Relaxed structures from a DFT study of β-Ga2O3 (C2/m) with Ce on 8.33% of the Ga sites (3.2×10²¹ cm⁻³); periodic array of neutral dopants, site beside 6 O, at the undoped r2SCAN lattice

They can include metastable forms, forms that only their symmetry keeps from distorting, and reference structures, such as a clean host or a free molecule. Many lattices were held, and may come from another functional.

A doped cell (1 Ce, 11 Ga and 18 O atoms, net moment 0.8 μB), relaxed in r2SCAN on the undoped crystal's lattice:
30
Lattice="-1.3886 0 5.6408 6.1282 4.5596 0.0024 -6.1282 4.5596 -0.0024" pbc="T T T"
O 1.906 3.04 0.29
O -4.075 4.554 0.292
O 2.054 6.085 0.295
Ga -2.189 1.584 1.01
Ga -2.189 4.496 1.01
O 0.042 7.599 1.282
O -0.292 1.466 1.42
O -0.292 4.613 1.42
Ce -2.162 7.599 1.403
Ga 0.624 3.04 1.65
Ga -5.243 4.606 1.702
Ga 0.885 6.033 1.704
O -2.57 3.04 2.181
O 3.323 4.927 2.383
O -2.805 5.712 2.38
O 1.261 3.04 3.401
O -5.016 4.54 3.487
O 1.112 6.099 3.489
Ga -2.093 3.04 3.945
O -1.213 7.599 4.017
Ga 4.017 4.669 4.065
Ga -2.112 5.97 4.063
O -1.058 1.564 4.289
O -1.058 4.516 4.289
Ga 0.83 1.531 4.586
Ga 0.83 4.548 4.586
Ga 0.744 7.599 4.603
O -3.397 3.04 5.273
O 2.688 4.671 5.308
O -3.44 5.968 5.305
